Relaxed structures: Cd2Zn3Te5

In Cd2Zn3Te5, every Te atom was replaced by O, S or Se. Each began in the structure of Cd2Zn3Te5, and the atoms and the lattice relaxed within its symmetry.

Cd2Zn3Te5 (I-4m2), relaxed in r2SCAN+rVV10 (our DFT code):
{"group": "I-4m2", "cell": {"a": 4.411, "c": 31.455}, "sites": [["Cd", "4e", 0, 0, 0.1016], ["Te", "2d", 0, 0.5, 0.75], ["Te", "4f", 0, 0.5, 0.1565], ["Te", "4f", 0, 0.5, 0.5466], ["Zn", "2b", 0, 0, 0.5], ["Zn", "4e", 0, 0, 0.2969]]}

Cd2Zn3Te5 (I-4m2), relaxed in LDA (CP2K):
{"group": "I-4m2", "cell": {"a": 4.374, "c": 31.083}, "sites": [["Cd", "4e", 0, 0, 0.1015], ["Te", "2d", 0, 0.5, 0.75], ["Te", "4f", 0, 0.5, 0.1565], ["Te", "4f", 0, 0.5, 0.5466], ["Zn", "2b", 0, 0, 0.5], ["Zn", "4e", 0, 0, 0.297]]}

Cd2Zn3O5 (I-4m2), relaxed in r2SCAN+rVV10 (our DFT code):
{"group": "I-4m2", "cell": {"a": 3.32, "c": 24.099}, "sites": [["Cd", "4e", 0, 0, 0.1028], ["O", "2d", 0, 0.5, 0.75], ["O", "4f", 0, 0.5, 0.1614], ["O", "4f", 0, 0.5, 0.5443], ["Zn", "2b", 0, 0, 0.5], ["Zn", "4e", 0, 0, 0.2942]]}

Cd2Zn3S5 (I-4m2), relaxed in r2SCAN (our DFT code):
{"group": "I-4m2", "cell": {"a": 3.924, "c": 28.246}, "sites": [["Cd", "4e", 0, 0, 0.102], ["S", "2d", 0, 0.5, 0.75], ["S", "4f", 0, 0.5, 0.1583], ["S", "4f", 0, 0.5, 0.5458], ["Zn", "2b", 0, 0, 0.5], ["Zn", "4e", 0, 0, 0.296]]}

Cd2Zn3S5 (I-4m2), relaxed in PBEsol (our DFT code):
{"group": "I-4m2", "cell": {"a": 3.898, "c": 28.003}, "sites": [["Cd", "4e", 0, 0, 0.102], ["S", "2d", 0, 0.5, 0.75], ["S", "4f", 0, 0.5, 0.1581], ["S", "4f", 0, 0.5, 0.5458], ["Zn", "2b", 0, 0, 0.5], ["Zn", "4e", 0, 0, 0.2961]]}

Cd2Zn3S5 (I-4m2), relaxed in r2SCAN+rVV10 (our DFT code):
{"group": "I-4m2", "cell": {"a": 3.906, "c": 28.149}, "sites": [["Cd", "4e", 0, 0, 0.102], ["S", "2d", 0, 0.5, 0.75], ["S", "4f", 0, 0.5, 0.1583], ["S", "4f", 0, 0.5, 0.5457], ["Zn", "2b", 0, 0, 0.5], ["Zn", "4e", 0, 0, 0.296]]}

Cd2Zn3Se5 (I-4m2), relaxed in r2SCAN+rVV10 (our DFT code):
{"group": "I-4m2", "cell": {"a": 4.096, "c": 29.419}, "sites": [["Cd", "4e", 0, 0, 0.3982], ["Se", "2c", 0, 0.5, 0.25], ["Se", "4f", 0, 0.5, 0.0461], ["Se", "4f", 0, 0.5, 0.6576], ["Zn", "2a", 0, 0, 0], ["Zn", "4e", 0, 0, 0.2036]]}

Cd2Zn3Se5 (I-4m2), relaxed in LDA (CP2K):
{"group": "I-4m2", "cell": {"a": 4.06, "c": 29.083}, "sites": [["Cd", "4e", 0, 0, 0.1018], ["Se", "2d", 0, 0.5, 0.75], ["Se", "4f", 0, 0.5, 0.1575], ["Se", "4f", 0, 0.5, 0.5461], ["Zn", "2b", 0, 0, 0.5], ["Zn", "4e", 0, 0, 0.2965]]}
